Relaxed structures: Y2Si2O7

Shear strain was applied to Y2Si2O7 between [001] and [010]. The strain is the decrease of the right angle between them, in hundredths of a radian. Only the atoms relaxed in the strained cells.

Y2Si2O7 (P21/m), +2.25% shear strain between [001] and [010], relaxed in r2SCAN (VASP):
{"group": "P-1", "cell": {"a": 5.042, "b": 7.344, "c": 8.074, "alpha": 88.71, "beta": 89.58, "gamma": 71.12}, "sites": [["O", "2i", 0.0107, 0.3356, 0.7493], ["O", "2i", 0.0711, 0.6875, 0.7493], ["O", "2i", 0.2175, 0.0334, 0.5868], ["O", "2i", 0.2175, 0.0339, 0.9176], ["O", "2i", 0.3291, 0.4053, 0.4223], ["O", "2i", 0.3325, 0.4074, 0.083], ["O", "2i", 0.4275, 0.8143, 0.2495], ["Si", "2i", 0.1532, 0.4266, 0.2523], ["Si", "2i", 0.2872, 0.1328, 0.7501], ["Y", "2i", 0.2294, 0.7472, 0.0073], ["Y", "2i", 0.2301, 0.749, 0.4917]]}

Y2Si2O7 (P21/m), +2.25% shear strain between [001] and [010], relaxed in PBEsol (VASP):
{"group": "P-1", "cell": {"a": 5.035, "b": 7.33, "c": 8.035, "alpha": 88.71, "beta": 89.58, "gamma": 70.91}, "sites": [["O", "2i", 0.0088, 0.3347, 0.7491], ["O", "2i", 0.0716, 0.6889, 0.7495], ["O", "2i", 0.2178, 0.0324, 0.9193], ["O", "2i", 0.2179, 0.0316, 0.585], ["O", "2i", 0.3308, 0.4048, 0.4245], ["O", "2i", 0.3346, 0.4069, 0.0812], ["O", "2i", 0.4242, 0.8149, 0.2495], ["Si", "2i", 0.155, 0.425, 0.2524], ["Si", "2i", 0.2898, 0.1307, 0.7499], ["Y", "2i", 0.2271, 0.7467, 0.0083], ["Y", "2i", 0.2277, 0.7483, 0.4907]]}

Y2Si2O7 (P21/m), +4.5% shear strain between [001] and [010], relaxed in r2SCAN (VASP):
{"group": "P-1", "cell": {"a": 5.042, "b": 7.345, "c": 8.075, "alpha": 87.42, "beta": 89.16, "gamma": 71.12}, "sites": [["O", "2i", 0.0103, 0.3359, 0.7486], ["O", "2i", 0.0708, 0.6875, 0.7487], ["O", "2i", 0.2175, 0.0333, 0.589], ["O", "2i", 0.2176, 0.0344, 0.9198], ["O", "2i", 0.3277, 0.4039, 0.425], ["O", "2i", 0.3347, 0.408, 0.0857], ["O", "2i", 0.4276, 0.814, 0.249], ["Si", "2i", 0.1537, 0.4264, 0.2545], ["Si", "2i", 0.287, 0.1332, 0.7502], ["Y", "2i", 0.2288, 0.7465, 0.0065], ["Y", "2i", 0.2303, 0.7501, 0.4913]]}

Y2Si2O7 (P21/m), +4.5% shear strain between [001] and [010], relaxed in PBEsol (VASP):
{"group": "P-1", "cell": {"a": 5.036, "b": 7.332, "c": 8.037, "alpha": 87.42, "beta": 89.16, "gamma": 70.91}, "sites": [["O", "2i", 0.0084, 0.335, 0.7481], ["O", "2i", 0.0713, 0.6888, 0.7489], ["O", "2i", 0.2179, 0.033, 0.9215], ["O", "2i", 0.2179, 0.0313, 0.5872], ["O", "2i", 0.3293, 0.4033, 0.4274], ["O", "2i", 0.337, 0.4076, 0.0841], ["O", "2i", 0.4244, 0.8147, 0.2489], ["Si", "2i", 0.1555, 0.4248, 0.2548], ["Si", "2i", 0.2896, 0.1311, 0.7499], ["Y", "2i", 0.2266, 0.746, 0.0076], ["Y", "2i", 0.2279, 0.7493, 0.4903]]}

Y2Si2O7 (P21/m), +6.75% shear strain between [001] and [010], relaxed in r2SCAN (VASP):
{"group": "P-1", "cell": {"a": 5.042, "b": 7.347, "c": 8.078, "alpha": 86.13, "beta": 88.74, "gamma": 71.12}, "sites": [["O", "2i", 0.0097, 0.3364, 0.7479], ["O", "2i", 0.0701, 0.6876, 0.748], ["O", "2i", 0.2176, 0.0333, 0.5913], ["O", "2i", 0.2177, 0.035, 0.9221], ["O", "2i", 0.3268, 0.4022, 0.4276], ["O", "2i", 0.3372, 0.4084, 0.0884], ["O", "2i", 0.4279, 0.8136, 0.2485], ["Si", "2i", 0.1545, 0.4259, 0.2567], ["Si", "2i", 0.2867, 0.1338, 0.7503], ["Y", "2i", 0.2281, 0.7459, 0.0056], ["Y", "2i", 0.2306, 0.7514, 0.4909]]}

Y2Si2O7 (P21/m), +6.75% shear strain between [001] and [010], relaxed in PBEsol (VASP):
{"group": "P-1", "cell": {"a": 5.036, "b": 7.334, "c": 8.039, "alpha": 86.13, "beta": 88.74, "gamma": 70.9}, "sites": [["O", "2i", 0.0077, 0.3354, 0.7473], ["O", "2i", 0.0706, 0.6888, 0.7484], ["O", "2i", 0.218, 0.0338, 0.9238], ["O", "2i", 0.218, 0.0312, 0.5895], ["O", "2i", 0.3282, 0.4015, 0.4303], ["O", "2i", 0.3397, 0.408, 0.087], ["O", "2i", 0.4246, 0.8144, 0.2483], ["Si", "2i", 0.1563, 0.4243, 0.2572], ["Si", "2i", 0.2892, 0.1317, 0.75], ["Y", "2i", 0.2259, 0.7455, 0.0067], ["Y", "2i", 0.2281, 0.7505, 0.4899]]}
